Relaxed structures: LiZnSb

In strained LiZnSb, one Li atom in 8 was replaced by Sr or Cd. All runs used one cell of 24 atoms, in which the atoms and the lattice normal to the strained plane relaxed.

LiZnSb (Pmmn), under +0.5% of biaxial strain in the (100) plane, relaxed in PBE (GPAW):
{"group": "Pmmn", "origin": 2, "cell": {"a": 4.298, "b": 4.329, "c": 6.815}, "sites": [["Li", "2b", 0.25, 0.75, 0.3231], ["Sb", "2b", 0.25, 0.75, 0.7438], ["Zn", "2a", 0.25, 0.25, 0.9996]]}

Sr substituting for Li in LiZnSb (Pmmn), under +0.5% of biaxial strain in the (100) plane, 1 in 8, relaxed in PBE (GPAW):
24
Lattice="0 0 9.0125 8.657 0 0 4.3285 6.8145 -4.5062" pbc="T T T"
Sb 4.403 5.112 -2.191
Sb 8.583 5.112 -2.191
Zn 0.14 0.021 0
Zn 4.188 0.021 0
Sb 6.493 1.554 0
Sb 2.164 1.831 0
Li 6.493 4.513 0
Li 10.821 4.673 0
Zn 8.696 6.775 0
Zn 12.946 6.775 0
Zn 2.164 0.06 2.183
Li 4.379 2.198 2.23
Li 8.607 2.198 2.23
Sb 4.403 5.112 2.191
Sb 8.583 5.112 2.191
Zn 6.493 0.024 2.386
Sb 2.164 1.523 4.506
Sb 6.493 1.772 4.506
Li 6.493 4.64 4.506
Sr 10.821 4.64 4.506
Zn 6.493 0.024 6.627
Zn 2.164 0.06 6.83
Li 4.379 2.198 6.782
Li 8.607 2.198 6.782

Cd substituting for Li in LiZnSb (Pmmn), under +0.5% of biaxial strain in the (100) plane, 1 in 8, relaxed in PBE (GPAW):
24
Lattice="0 0 8.7718 8.657 0 0 4.3285 6.8145 -4.3859" pbc="T T T"
Zn 6.493 6.794 -2.281
Sb 4.314 5.09 -2.197
Sb 8.672 5.09 -2.197
Zn 4.352 0.031 0
Zn 8.634 0.031 0
Sb 2.164 1.773 0
Sb 6.493 1.772 0
Li 10.821 4.633 0
Li 6.493 4.687 0
Zn 8.748 6.783 0
Zn 12.895 6.783 0
Zn 6.493 0.063 2.184
Li 4.34 2.2 2.177
Li 8.645 2.2 2.177
Sb 4.314 5.09 2.197
Sb 8.672 5.09 2.197
Zn 6.493 6.794 2.281
Sb 2.164 1.553 4.386
Sb 6.493 1.79 4.386
Cd 10.821 4.42 4.386
Li 6.493 4.645 4.386
Zn 6.493 0.063 6.588
Li 4.34 2.2 6.595
Li 8.645 2.2 6.595
